Relaxed structures: TaGaP

A uniaxial stress strained TaGaP along [0001]. Positive strain is tensile. Indices refer to the conventional cell of the ordered crystal (P-62m). The atoms and the rest of the lattice relaxed, so that the only stress is the imposed one.

TaGaP (P-62m), +0.5% uniaxial strain along [0001], relaxed in PBEsol (VASP):
{"group": "P-62m", "cell": {"a": 6.904, "c": 3.361}, "sites": [["Ga", "3g", 0, 0.609, 0.5], ["P", "1b", 0, 0, 0.5], ["P", "2c", "1/3", "2/3", 0], ["Ta", "3f", 0, 0.2762, 0]]}

TaGaP (P-62m), +1% uniaxial strain along [0001], relaxed in PBEsol (VASP):
{"group": "P-62m", "cell": {"a": 6.894, "c": 3.378}, "sites": [["Ga", "3g", 0, 0.6087, 0.5], ["P", "1b", 0, 0, 0.5], ["P", "2c", "1/3", "2/3", 0], ["Ta", "3f", 0, 0.2759, 0]]}

TaGaP (P-62m), +1.5% uniaxial strain along [0001], relaxed in PBEsol (VASP):
{"group": "P-62m", "cell": {"a": 6.884, "c": 3.395}, "sites": [["Ga", "3g", 0, 0.6085, 0.5], ["P", "1b", 0, 0, 0.5], ["P", "2c", "1/3", "2/3", 0], ["Ta", "3f", 0, 0.2756, 0]]}

TaGaP (P-62m), +1.5% uniaxial strain along [0001], other dimensions held, relaxed in PBEsol (VASP):
{"group": "P-62m", "cell": {"a": 6.915, "c": 3.395}, "sites": [["Ga", "3g", 0, 0.6087, 0.5], ["P", "1b", 0, 0, 0.5], ["P", "2c", "1/3", "2/3", 0], ["Ta", "3f", 0, 0.2759, 0]]}
